Trigonal ZrTi3F8 from first principles

This crystal was modelled from TiCl2 (R3m) by replacing Cl by F, then replacing 25% of the Ti by Zr in an ordered pattern.

HSE06+D3: hybrid DFT (VASP), gave the structure
r2SCAN+D3(BJ): meta-GGA DFT (our DFT code), relaxed for itself
RPA@r2SCAN: random-phase approximation (VASP), at the HSE06+D3 geometry

Computing times, on virtual CPUs of a shared AMD EPYC server
Method | k-points | One run
HSE06+D3 (VASP) | 2×2×2 | not given
r2SCAN+D3(BJ) (our DFT code) | 6×6×6 | 50 s on 1 CPU
r2SCAN+rVV10 (VASP) | 6×6×6 | not given
DD-PBE0 (our DFT code) | 3×3×3 | 33 s on 1 CPU
RPA@r2SCAN (VASP) | n/a | not given
One run is the wall time to compute the 12-atom cell from scratch, at fixed geometry with those k-points, plus any analysis of its bands, orbitals and charges, which differs between methods. One run of DD-PBE0 (our DFT code) leaves out the run for its permittivity. Semilocal runs correct the energies, forces and stresses of HSE06+D3 (VASP) for a coarse k-mesh, and a single run's time leaves them out. The RPA's time for a cell covers about twenty starts of its program, on the primitive cell and several k-meshes, which count as one run.

The RPA's numerical error is about 5 meV per atom in a crystal with a clear gap and 15 in one without, or at times three times that, so it doesn't resolve smaller differences. HSE06+D3 (VASP): In tests on layered crystals, this functional mostly had a layer's own lattice within 1%, but put the layers 2 to 3% too far apart. The HSE06+D3 k-mesh is coarse, which can put its gap about 0.1 eV off.

The crystal is trigonal, R3m (No. 160, hexagonal axes), with a = 5.774 Å, c = 15.132 Å. Its sites are F 9b (0.0114, 0.5057, 0.2470), 3a (0, 0, 0.2494), 9b (0.3444, 0.1722, 0.0867), 3a (0, 0, 0.4167); Zr 3a (0, 0, 0.0001); Ti 9b (0.0027, 0.5014, 0.0000). Zr has 6 F at 2.16 Å; Ti has 6 F at 2.08 to 2.10 Å.

Property | HSE06+D3 | r2SCAN+D3(BJ) | RPA@r2SCAN
Band gap (eV) | 2.20 | 1.51 | n/a
Formation energy (eV/atom) | n/a | −3.121 | −2.907
Volume per atom (Å³) | 12.14 | 11.98 | n/a
Harmonic-mean hole mass (m_e) | n/a | 1.48 | n/a

In HSE06+D3 the gap is indirect; the conduction edge is mainly Ti d.

At 0 K, HSE06+D3 finds no imaginary vibration at the zone centre. Its HSE06+D3 energy of mixing from TiF2 and ZrF2 in the R3m structure is +12 meV/atom. In RPA@r2SCAN (VASP), at the HSE06+D3 geometry, this crystal's energy of mixing from TiF2 and ZrF2 in the R3m structure is 14.9 meV/atom.